Crystal record: PbZn6Te7 (R3m)

This crystal was modelled from PbCd6Te7 (R3m; itself made from CdTe by substitution) by replacing Cd by Zn.

Method
PBEsol: plane-wave DFT (Quantum ESPRESSO), gave the structure
PET-OMat-S: machine-learned potential, relaxed for itself
r2SCAN: meta-GGA DFT (VASP), at the PBEsol geometry

Computing times, on virtual CPUs of a shared Intel Xeon server
Method | k-points | One run
PBEsol (Quantum ESPRESSO) | 8×8×8 | 9.6 min on 16 CPUs
r2SCAN (VASP) | 8×8×8 | not given
PET-OMat-S | n/a | under 1 s on 1 CPU
One run is the wall time to compute the 14-atom cell from scratch, at fixed geometry with those k-points, plus any analysis of its bands, orbitals and charges, which differs between methods.

A machine-learned potential finds that this structure, once disturbed, distorts and gains at least 18 meV per atom. Spin-orbit coupling is left out of the properties listed below, though the crystal holds Pb and Te.

Properties
Property | Method and value
Band gap (eV) | PBEsol gives 0.45, r2SCAN gives 0.71
Formation energy (eV/atom) | PBEsol gives −0.330, PET-OMat-S gives −0.423
Volume per atom (Å³) | PBEsol gives 29.91, PET-OMat-S gives 31.68

In PBEsol the gap is indirect; the valence edge is mainly Te p.

Stability
At 0 K, PET-OMat-S finds a vibration that is very soft or unstable.

Structure
data_PbZn6Te7
_symmetry_space_group_name_H-M 'R3m'
_symmetry_Int_Tables_number 160
_cell_length_a 4.312
_cell_length_b 4.312
_cell_length_c 78.012
_cell_angle_alpha 90
_cell_angle_beta 90
_cell_angle_gamma 120
loop_
_atom_site_label
_atom_site_fract_x
_atom_site_fract_y
_atom_site_fract_z
Zn1 0 0 0.9959
Zn2 0 0 0.7072
Zn3 0 0 0.1501
Zn4 0 0 0.8615
Zn5 0 0 0.573
Zn6 0 0 0.2844
Te1 0 0 0.0299
Te2 0 0 0.7412
Te3 0 0 0.4722
Te4 0 0 0.184
Te5 0 0 0.8955
Te6 0 0 0.6069
Te7 0 0 0.3184
Pb1 0 0 0.4297

Zn has 4 Te at 2.62 to 2.65 Å.